Computed properties of NaSr2InI2Br4 (P1)

This crystal was built from NaSr2InBr6 (R3) by replacing 33.3% of the Br by I in an ordered pattern.

How was it computed?
Our DFT code relaxed the cell in r2SCAN, with our DFT code's soft PAW datasets, plane waves to 500 eV, Gaussian smearing of 0.02 eV. That geometry also served for the hybrid HSE06 (our DFT code). A copy was also relaxed with PBEsol (our DFT code).

Computing times, on virtual CPUs of a shared AMD EPYC server
Method | k-points | One run
r2SCAN (our DFT code) | 4×4×4 | 3.5 min on 1 CPU
PBEsol (our DFT code) | 4×4×4 | 98 s on 1 CPU
HSE06 (our DFT code) | 2×2×2 | 56 s on 1 CPU
One run is the wall time to compute the 10-atom cell from scratch, at fixed geometry with those k-points, plus any analysis of its bands, orbitals and charges, which differs between methods.

Spin-orbit coupling is left out of the properties listed below, though the crystal holds I. The formation energy's elemental references include the Br2 molecule and the I2 molecule.

What does the calculation predict?
Property | Method and value
Band gap (eV) | r2SCAN gives 3.66, HSE06 gives 4.10, PBEsol gives 3.21
Formation energy (eV/atom) | r2SCAN gives −1.917, PBEsol gives −1.708
Volume per atom (Å³) | r2SCAN gives 39.49, PBEsol gives 37.99
Mean static permittivity | r2SCAN gives 9.4, PBEsol gives 9.4

In r2SCAN the gap is nearly direct; the valence edge is mainly In s, Br p and I p. Local-orbital PBEsol in the program CP2K has no result, as its relaxation didn't settle in 14 steps.

What is known of its stability?
At 0 K, r2SCAN finds no imaginary vibration at the zone centre. Its r2SCAN energy of mixing from NaSr2InBr6 and NaSr2InI6 in the R3 structure is +6 meV/atom.

Where are the atoms?
The crystal is triclinic, P1 (No. 1), with a = 7.780 Å, b = 8.083 Å, c = 8.275 Å, α = 116.8°, β = 90.3°, γ = 117.9°. Its sites are Na (0.968, 0.998, 0.001); I (0.288, 0.890, 0.805), (0.068, 0.887, 0.308); Br (0.930, 0.226, 0.819), (0.604, 0.523, 0.806), (0.833, 0.250, 0.305), (0.394, 0.463, 0.290); Sr (0.202, 0.396, 0.596), (0.688, 0.386, 0.074); In (0.515, 0.959, 0.462).